Relaxed structures: Hf

One point defect at a time was put into pure Hf: H interstitial; N interstitial. The perfect cell has 36 atoms. Its lattice was held, and the atoms relaxed.

A neutral H interstitial in Hf (P63/mmc), 36-atom cell, relaxed in PBEsol (Quantum ESPRESSO):
{"group": "P3m1", "cell": {"a": 9.485, "c": 9.992}, "sites": [["H", "1b", "1/3", "2/3", 0.4331], ["Hf", "1a", 0, 0, 0.1226], ["Hf", "1a", 0, 0, 0.6231], ["Hf", "1b", "1/3", "2/3", 0.1203], ["Hf", "1b", "1/3", "2/3", 0.6315], ["Hf", "1c", "2/3", "1/3", 0.1261], ["Hf", "1c", "2/3", "1/3", 0.625], ["Hf", "3d", 0.1063, 0.5531, 0.3695], ["Hf", "3d", 0.1086, 0.5543, 0.8736], ["Hf", "3d", 0.1108, 0.2216, 0.3728], ["Hf", "3d", 0.1114, 0.2228, 0.8727], ["Hf", "3d", 0.4444, 0.2222, 0.3739], ["Hf", "3d", 0.4444, 0.2222, 0.8742], ["Hf", "6e", 0.333, 0.001, 0.1232], ["Hf", "6e", 0.3344, 0.001, 0.6241]]}

A neutral N interstitial in Hf (P63/mmc), 36-atom cell, relaxed in PBEsol (Quantum ESPRESSO):
{"group": "P-3m1", "cell": {"a": 9.485, "c": 9.992}, "sites": [["Hf", "6i", 0.11, 0.2201, 0.8736], ["Hf", "6i", 0.1109, 0.5554, 0.375], ["Hf", "6i", 0.1113, 0.5556, 0.874], ["Hf", "6i", 0.1117, 0.2235, 0.3749], ["Hf", "6i", 0.2226, 0.4452, 0.6257], ["Hf", "6i", 0.2229, 0.4458, 0.1271], ["N", "1a", 0, 0, 0]]}
